Relaxed structures: ZnAg3

One point defect at a time was put into ZnAg3: Ag vacancy (next to 10 Ag and 2 Zn); Zn-on-Ag antisite (next to 10 Ag and 2 Zn); N interstitial. The perfect cell has 32 atoms. Its lattice was held, and the atoms relaxed.

A neutral Ag vacancy (next to 10 Ag and 2 Zn) in ZnAg3 (Cmmm), 32-atom cell, relaxed in PBE (VASP):
{"group": "Fmmm", "cell": {"a": 11.53, "b": 11.746, "c": 16.184}, "sites": [["Ag", "4b", 0, 0, 0.5], ["Ag", "8d", 0.25, 0, 0.25], ["Ag", "8f", 0.25, 0.25, 0.25], ["Ag", "8h", 0, 0.2479, 0], ["Ag", "32p", 0.1243, 0.1224, 0.1221], ["Ag", "32p", 0.1246, 0.1256, 0.3749], ["Zn", "8c", 0, 0.25, 0.25], ["Zn", "8e", 0.25, 0.25, 0], ["Zn", "8g", 0.2484, 0, 0], ["Zn", "8i", 0, 0, 0.2482]]}

A neutral Zn-on-Ag antisite (next to 10 Ag and 2 Zn) in ZnAg3 (Cmmm), 32-atom cell, relaxed in PBE (VASP):
{"group": "Fmmm", "cell": {"a": 11.53, "b": 11.746, "c": 16.184}, "sites": [["Ag", "4b", 0, 0, 0.5], ["Ag", "8d", 0.25, 0, 0.25], ["Ag", "8f", 0.25, 0.25, 0.25], ["Ag", "8h", 0, 0.2478, 0], ["Ag", "32p", 0.1245, 0.123, 0.1232], ["Ag", "32p", 0.1251, 0.1259, 0.3752], ["Zn", "4a", 0, 0, 0], ["Zn", "8c", 0, 0.25, 0.25], ["Zn", "8e", 0.25, 0.25, 0], ["Zn", "8g", 0.2471, 0, 0.5], ["Zn", "8i", 0, 0, 0.2513]]}

A neutral N interstitial in ZnAg3 (Cmmm), 32-atom cell, relaxed in PBE (VASP):
{"group": "Fmm2", "cell": {"a": 11.746, "b": 16.184, "c": 11.53}, "sites": [["Ag", "8c", 0, 0.1216, 0.9923], ["Ag", "8c", 0, 0.1263, 0.7462], ["Ag", "8c", 0, 0.1271, 0.499], ["Ag", "8c", 0, 0.1371, 0.2374], ["Ag", "8d", 0.1245, 0, 0.1224], ["Ag", "8d", 0.1252, 0, 0.6254], ["Ag", "16e", 0.1258, 0.2493, 0.8753], ["Ag", "16e", 0.2491, 0.1251, 0.7506], ["Ag", "16e", 0.2499, 0.1256, 0.0018], ["N", "4a", 0, 0, 0.2935], ["Zn", "8d", 0.126, 0, 0.8737], ["Zn", "8d", 0.141, 0, 0.3837], ["Zn", "16e", 0.1273, 0.2496, 0.6212]]}
